Relaxed structures: SnSiGe2

In SnSiGe2, every Sn atom was replaced by Hf, Ta or Pb. Each began in the structure of SnSiGe2, and the atoms and the lattice relaxed within its symmetry.

SnSiGe2 (P-4m2), relaxed in PBEsol (GPAW):
{"group": "P-4m2", "cell": {"a": 4.11, "c": 5.851}, "sites": [["Ge", "2g", 0, 0.5, 0.2736], ["Si", "1c", 0.5, 0.5, 0.5], ["Sn", "1a", 0, 0, 0]]}

HfSiGe2 (P-4m2), unstable to distortion according to a learned potential, relaxed in PBEsol (GPAW):
{"group": "P-4m2", "cell": {"a": 3.955, "c": 6.257}, "sites": [["Ge", "2g", 0, 0.5, 0.2783], ["Hf", "1a", 0, 0, 0], ["Si", "1c", 0.5, 0.5, 0.5]]}

TaSiGe2 (P-4m2), unstable to distortion according to a learned potential, relaxed in PBEsol (GPAW):
{"group": "P-4m2", "cell": {"a": 3.898, "c": 6.096}, "sites": [["Ge", "2g", 0, 0.5, 0.2657], ["Si", "1c", 0.5, 0.5, 0.5], ["Ta", "1a", 0, 0, 0]]}

PbSiGe2 (P-4m2), held on the lattice of SnSiGe2, relaxed in PBEsol (GPAW):
{"group": "P-4m2", "cell": {"a": 4.113, "c": 5.842}, "sites": [["Ge", "2g", 0, 0.5, 0.2819], ["Pb", "1a", 0, 0, 0], ["Si", "1c", 0.5, 0.5, 0.5]]}
